Relaxed structures: Zn6Se5Te

One point defect at a time was put into Zn6Se5Te: Zn vacancy (site 5 of 6); Se vacancy (site 1 of 5); Te-on-Se antisite (site 4 of 5). The perfect cell has 36 atoms. Its lattice was held, and the atoms relaxed.

A neutral Zn vacancy (site 5 of 6) in Zn6Se5Te (Cm), 36-atom cell, relaxed in r2SCAN:
35
Lattice="2.6251 0 -9.3066 7.5292 -6.0855 -0.0031 -7.5292 -6.0855 0.0031" pbc="T T T"
Se 7.353 -8.116 -9.125
Se -0.191 -6.086 -9.135
Se 7.353 -4.055 -9.125
Se 3.951 -10.186 -8.584
Se 3.933 -6.086 -8.634
Se 3.951 -1.985 -8.584
Zn 3.712 -8.159 -7.29
Zn 3.712 -4.012 -7.29
Zn 0.233 -10.229 -6.652
Zn 0.193 -6.086 -6.668
Zn 0.233 -1.942 -6.652
Se 9.119 -6.086 -6.178
Se 1.512 -8.127 -6.129
Se 1.512 -4.044 -6.129
Se 5.513 -8.114 -5.592
Se -2.01 -6.086 -5.638
Se 5.513 -4.057 -5.592
Zn -2.262 -8.071 -4.275
Zn -2.262 -4.1 -4.275
Zn 5.273 -6.086 -4.227
Zn -5.587 -6.086 -3.792
Zn 1.984 -8.128 -3.721
Zn 1.984 -4.043 -3.721
Se 3.169 -10.157 -2.997
Se 3.159 -6.086 -2.988
Se 3.169 -2.014 -2.997
Te -0.334 -8.127 -2.461
Te -0.334 -4.044 -2.461
Te 7.195 -6.086 -2.449
Zn -0.55 -10.158 -0.763
Zn -0.607 -6.086 -0.834
Zn -0.55 -2.013 -0.763
Zn -4.106 -8.13 -0.505
Zn 3.498 -6.086 -0.521
Zn -4.106 -4.041 -0.505

A neutral Zn vacancy (site 5 of 6) in Zn6Se5Te (Cm), 36-atom cell, relaxed in PBEsol:
35
Lattice="2.6086 0 -9.2482 7.4814 -6.049 -0.0032 -7.4814 -6.049 0.0032" pbc="T T T"
Se 7.309 -8.071 -9.067
Se -0.189 -6.049 -9.077
Se 7.309 -4.027 -9.067
Se 3.913 -6.049 -8.582
Se 3.926 -10.172 -8.495
Se 3.926 -1.926 -8.495
Zn 3.689 -8.117 -7.256
Zn 3.689 -3.981 -7.256
Zn 0.233 -10.169 -6.608
Zn 0.178 -6.049 -6.619
Zn 0.233 -1.929 -6.608
Se 9.09 -6.049 -6.155
Se 1.501 -8.077 -6.094
Se 1.501 -4.021 -6.094
Se 5.478 -8.067 -5.556
Se -2.043 -6.049 -5.647
Se 5.478 -4.031 -5.556
Zn -2.243 -8.009 -4.252
Zn -2.243 -4.089 -4.252
Zn 5.239 -6.049 -4.201
Zn -5.555 -6.049 -3.769
Zn 1.972 -8.083 -3.698
Zn 1.972 -4.015 -3.698
Se 3.149 -10.099 -2.974
Se 3.136 -6.049 -2.969
Se 3.149 -1.999 -2.974
Te -0.333 -8.08 -2.449
Te 7.149 -6.049 -2.432
Te -0.333 -4.018 -2.449
Zn -0.533 -10.089 -0.756
Zn -0.6 -6.049 -0.835
Zn -0.533 -2.009 -0.756
Zn -4.088 -8.08 -0.494
Zn 3.483 -6.049 -0.518
Zn -4.088 -4.019 -0.494

A neutral Se vacancy (site 1 of 5) in Zn6Se5Te (Cm), 36-atom cell, relaxed in r2SCAN:
35
Lattice="2.6251 0 -9.3066 7.5292 -6.0855 -0.0031 -7.5292 -6.0855 0.0031" pbc="T T T"
Se 7.384 -8.087 -9.113
Se 7.384 -4.084 -9.113
Se 3.935 -10.132 -8.625
Se 3.928 -6.086 -8.591
Se 3.935 -2.039 -8.625
Zn 0.427 -6.086 -7.367
Zn 3.752 -8.096 -7.193
Zn -3.71 -6.086 -7.205
Zn 3.752 -4.075 -7.193
Zn 0.266 -10.117 -6.649
Zn 0.266 -2.054 -6.649
Se 1.532 -8.084 -6.107
Se 9.105 -6.086 -6.137
Se 1.532 -4.087 -6.107
Se -1.808 -6.086 -5.725
Se 5.582 -8.125 -5.562
Se 5.582 -4.046 -5.562
Zn -2.124 -8.057 -4.242
Zn 5.299 -6.086 -4.208
Zn -2.124 -4.114 -4.242
Zn 1.865 -8.053 -3.663
Zn -5.568 -6.086 -3.694
Zn 1.865 -4.118 -3.663
Se 3.182 -10.121 -3.06
Se 3.182 -2.05 -3.06
Se 3.186 -6.086 -2.967
Te 7.214 -6.086 -2.452
Te -0.403 -7.948 -2.292
Te -0.403 -4.223 -2.292
Zn -0.572 -10.108 -0.927
Zn -0.572 -2.063 -0.927
Zn -4.264 -8.498 -0.677
Zn -4.264 -3.673 -0.677
Zn 3.449 -6.086 -0.487
Zn -1.091 -6.086 -0.316

A neutral Se vacancy (site 1 of 5) in Zn6Se5Te (Cm), 36-atom cell, relaxed in PBEsol:
35
Lattice="2.6086 0 -9.2482 7.4814 -6.049 -0.0032 -7.4814 -6.049 0.0032" pbc="T T T"
Se 7.344 -8.031 -9.056
Se 7.344 -4.067 -9.056
Se 3.912 -10.07 -8.573
Se 3.876 -6.049 -8.555
Se 3.912 -2.028 -8.573
Zn 0.388 -6.049 -7.28
Zn 3.726 -8.045 -7.154
Zn -3.682 -6.049 -7.168
Zn 3.726 -4.053 -7.154
Zn 0.269 -10.058 -6.61
Zn 0.269 -2.04 -6.61
Se 1.517 -8.029 -6.069
Se 9.053 -6.049 -6.102
Se 1.517 -4.069 -6.069
Se -1.782 -6.049 -5.692
Se 5.548 -8.074 -5.531
Se 5.548 -4.024 -5.531
Zn -2.104 -8.015 -4.215
Zn 5.266 -6.049 -4.184
Zn -2.104 -4.083 -4.215
Zn -5.525 -6.049 -3.674
Zn 1.851 -8.006 -3.633
Zn 1.851 -4.092 -3.633
Se 3.167 -10.058 -3.049
Se 3.167 -2.04 -3.049
Se 3.166 -6.049 -2.949
Te 7.173 -6.049 -2.443
Te -0.404 -7.881 -2.265
Te -0.404 -4.217 -2.265
Zn -0.563 -10.047 -0.927
Zn -0.563 -2.051 -0.927
Zn -4.211 -8.422 -0.666
Zn -4.211 -3.677 -0.666
Zn 3.418 -6.049 -0.488
Zn -1.132 -6.049 -0.298

A neutral Te-on-Se antisite (site 4 of 5) in Zn6Se5Te (Cm), 36-atom cell, relaxed in r2SCAN:
36
Lattice="2.6251 0 -9.3066 7.5292 -6.0855 -0.0031 -7.5292 -6.0855 0.0031" pbc="T T T"
Se 7.333 -4.066 -9.152
Se 7.348 -8.114 -9.143
Se -0.197 -6.077 -9.148
Se 3.952 -10.159 -8.654
Se 3.952 -6.069 -8.654
Se 3.926 -2.028 -8.627
Zn 3.832 -8.114 -7.316
Zn -3.824 -6.08 -7.26
Zn 3.705 -4.062 -7.263
Zn 0.133 -10.242 -6.719
Zn 0.133 -5.986 -6.719
Zn 0.234 -2.029 -6.705
Te 1.516 -8.114 -6.112
Se 9.046 -6.105 -6.116
Se 1.517 -4.038 -6.113
Se 5.567 -8.114 -5.6
Se -2.043 -6.069 -5.585
Se 5.486 -4.074 -5.588
Zn -2.228 -8.114 -4.219
Zn 5.292 -6.101 -4.216
Zn -2.238 -4.041 -4.213
Zn -5.563 -6.089 -3.683
Zn 1.966 -4.054 -3.686
Zn 1.98 -8.114 -3.555
Se 3.188 -10.156 -2.977
Se 3.188 -6.072 -2.977
Se 3.18 -2.028 -2.992
Te 7.2 -6.082 -2.456
Te -0.329 -4.06 -2.453
Te -0.354 -8.114 -2.418
Zn -0.595 -10.15 -0.857
Zn -0.595 -6.078 -0.857
Zn -0.588 -2.029 -0.878
Zn -4.06 -8.114 -0.521
Zn 3.493 -6.081 -0.538
Zn -4.036 -4.062 -0.535

A neutral Te-on-Se antisite (site 4 of 5) in Zn6Se5Te (Cm), 36-atom cell, relaxed in PBEsol:
36
Lattice="2.6086 0 -9.2482 7.4814 -6.049 -0.0032 -7.4814 -6.049 0.0032" pbc="T T T"
Se 7.299 -8.065 -9.084
Se -0.196 -6.042 -9.089
Se 7.286 -4.04 -9.092
Se 3.929 -10.098 -8.602
Se 3.929 -6.033 -8.602
Se 3.901 -2.016 -8.574
Zn 3.81 -8.065 -7.272
Zn -3.8 -6.043 -7.216
Zn 3.682 -4.038 -7.219
Zn 0.132 -10.181 -6.674
Zn 0.132 -5.95 -6.674
Zn 0.234 -2.016 -6.661
Te 1.507 -8.065 -6.075
Se 8.99 -6.067 -6.078
Se 1.508 -4.015 -6.074
Se 5.532 -8.065 -5.563
Se 5.451 -4.049 -5.551
Se -2.031 -6.033 -5.548
Zn -2.213 -8.065 -4.193
Zn 5.258 -6.065 -4.189
Zn -2.223 -4.017 -4.186
Zn -5.529 -6.053 -3.661
Zn 1.953 -4.029 -3.664
Zn 1.968 -8.065 -3.534
Se 3.166 -10.097 -2.959
Se 3.166 -6.034 -2.959
Se 3.159 -2.016 -2.973
Te -0.352 -8.065 -2.405
Te 7.154 -6.045 -2.44
Te -0.328 -4.036 -2.436
Zn -0.593 -10.088 -0.851
Zn -0.593 -6.043 -0.851
Zn -0.587 -2.016 -0.871
Zn -4.034 -8.065 -0.519
Zn 3.474 -6.043 -0.536
Zn -4.008 -4.038 -0.533
